Relaxed structures: SbAsN2

Biaxial strain was applied to a sheet of SbAsN2 in its plane. Positive strain is tensile. Only the atoms relaxed in the strained cells.

A sheet of SbAsN2, relaxed in PW91 (Quantum ESPRESSO):
8
Lattice="4.0972 3.137 0 -4.1093 3.1536 0 0 0 15.2806" pbc="T T F"
Sb -3.71 3.148 6.398
As 0.484 3.143 6.586
N 1.602 1.638 6.944
N 1.6 4.652 6.977
N -0.448 3.083 8.303
N 3.651 3.207 8.336
As -1.565 1.575 8.695
Sb -1.662 4.717 8.882

A sheet of SbAsN2, +0.75% biaxial strain in its plane, relaxed in PBE (VASP):
8
Lattice="4.1392 3.148 0 -4.152 3.1653 0 0 0 15.2806" pbc="T T F"
Sb -3.735 3.16 6.407
As 0.499 3.154 6.594
N 1.608 1.649 6.955
N 1.602 4.664 6.996
N -0.467 3.09 8.284
N 3.677 3.223 8.325
As -1.57 1.58 8.687
Sb -1.665 4.734 8.874

A sheet of SbAsN2, +1.5% biaxial strain in its plane, relaxed in PBE (VASP):
8
Lattice="4.1701 3.1714 0 -4.1829 3.1889 0 0 0 15.2806" pbc="T T F"
Sb -3.75 3.184 6.414
As 0.509 3.177 6.597
N 1.613 1.663 6.962
N 1.603 4.696 7.007
N -0.482 3.11 8.273
N 3.698 3.249 8.318
As -1.576 1.591 8.684
Sb -1.665 4.77 8.866

A sheet of SbAsN2, +2.25% biaxial strain in its plane, relaxed in PBE (VASP):
8
Lattice="4.2009 3.1949 0 -4.2138 3.2124 0 0 0 15.2806" pbc="T T F"
Sb -3.766 3.208 6.422
As 0.518 3.2 6.6
N 1.617 1.678 6.969
N 1.605 4.729 7.019
N -0.496 3.131 8.262
N 3.718 3.275 8.311
As -1.582 1.602 8.68
Sb -1.666 4.806 8.859

A sheet of SbAsN2, +2.25% biaxial strain in its plane, relaxed in PW91 (Quantum ESPRESSO):
8
Lattice="4.1895 3.2076 0 -4.2019 3.2246 0 0 0 15.2806" pbc="T T F"
Sb -3.758 3.221 6.421
As 0.512 3.212 6.596
N 1.617 1.682 6.964
N 1.605 4.75 7.008
N -0.49 3.146 8.273
N 3.712 3.286 8.317
As -1.583 1.608 8.685
Sb -1.664 4.825 8.859
